Relaxed structures: InSb

Films of InSb with (10-10) faces were cut to different thicknesses. Each has the bulk's composition, and bare surfaces. The in-plane lattice was held at the bulk's, and all atoms relaxed.

The (10-10) surface of InSb (P63mc), 3.9 Å film, relaxed in LDA (VASP):
4
Lattice="4.5558 0 0 0 7.4992 0 0 0 14.3113" pbc="T T F"
Sb 2.278 4.834 6.062
In 0 3.565 7.013
In 2.278 7.315 7.299
Sb 0 1.084 8.25

The (10-10) surface of InSb (P63mc), 7.9 Å film, relaxed in LDA (VASP):
8
Lattice="4.5558 0 0 0 7.4992 0 0 0 18.2453" pbc="T T F"
Sb 2.278 4.589 6.182
In 2.278 7.138 7.162
In 0 3.978 7.716
Sb 0 1.093 7.818
Sb 0 4.843 10.427
In 0 0.228 10.529
In 2.278 3.389 11.083
Sb 2.278 0.84 12.064

The (10-10) surface of InSb (P63mc), 11.8 Å film, relaxed in LDA (VASP):
12
Lattice="4.5558 0 0 0 7.4992 0 0 0 22.1793" pbc="T T F"
Sb 2.278 4.552 6.174
In 2.278 7.101 7.141
In 0 3.931 7.703
Sb 0 1.055 7.818
Sb 0 4.747 10.39
In 0 0.061 10.474
In 2.278 3.811 11.706
Sb 2.278 0.997 11.789
Sb 2.278 4.805 14.361
In 2.278 0.181 14.477
In 0 3.351 15.038
Sb 0 0.803 16.005

The (10-10) surface of InSb (P63mc), 15.7 Å film, relaxed in LDA (VASP):
16
Lattice="4.5558 0 0 0 7.4992 0 0 0 26.1133" pbc="T T F"
Sb 2.278 4.531 6.179
In 2.278 7.083 7.134
In 0 3.92 7.713
Sb 0 1.041 7.803
Sb 0 4.723 10.403
In 0 0.033 10.451
In 2.278 3.786 11.714
Sb 2.278 0.98 11.765
Sb 2.278 4.73 14.349
In 2.278 0.037 14.399
Sb 0 0.973 15.711
In 0 3.782 15.662
Sb 0 4.791 18.31
In 0 0.17 18.4
In 2.278 3.334 18.979
Sb 2.278 0.781 19.934
